Ni3Sn2Bi2 (Cm)

The starting structure is that of Ni3Sn4 (C2/m), with 1/2 of the Sn replaced by Bi in one ordered arrangement.

Quantum ESPRESSO relaxed the cell in PBE, with GBRV 1.5 ultrasoft PBE pseudopotentials, cutoffs of 60 Ry for the orbitals and 480 Ry for the density, and Gaussian smearing of 0.1 eV. A copy was also relaxed with the machine-learned potential SevenNet-0.

Computing times, on virtual CPUs of a shared server
Method | k-points | One run
PBE (Quantum ESPRESSO) | 9×9×7 | 5.6 min on 16 CPUs
r2SCAN (VASP) | 9×9×7 | not given
SevenNet-0 | n/a | under 1 s on 1 CPU
One run is the wall time to compute the 7-atom cell from scratch, at fixed geometry with those k-points, plus any analysis of its bands, orbitals and charges, which differs between methods.

The density of states is a broadened average over interpolated bands, and can be 20% or more from the value at the Fermi level itself. The properties listed below are for a state with no moment on Ni.

The crystal is monoclinic, Cm (No. 8), with a = 12.688 Å, b = 4.144 Å, c = 5.469 Å, β = 103.9°. Its sites are Ni 2a (0.0097, 0, 0.016), 2a (0.7709, 0, 0.657), 2a (0.2152, 0, 0.336); Sn 2a (0.5780, 0, 0.309), 2a (0.1696, 0, 0.807); Bi 2a (0.4281, 0, 0.694), 2a (0.8286, 0, 0.181).

Property | Method and value
Formation energy (eV/atom) | PBE gives −0.076, SevenNet-0 gives −0.128
Volume per atom (Å³) | PBE gives 19.94, SevenNet-0 gives 19.80
Bulk modulus (GPa) | SevenNet-0 gives 84
Density of states at E_F (states/eV per atom) | PBE gives 0.52

It has no band gap in PBE.

At 0 K, SevenNet-0 finds no imaginary vibration in a supercell of 56 atoms.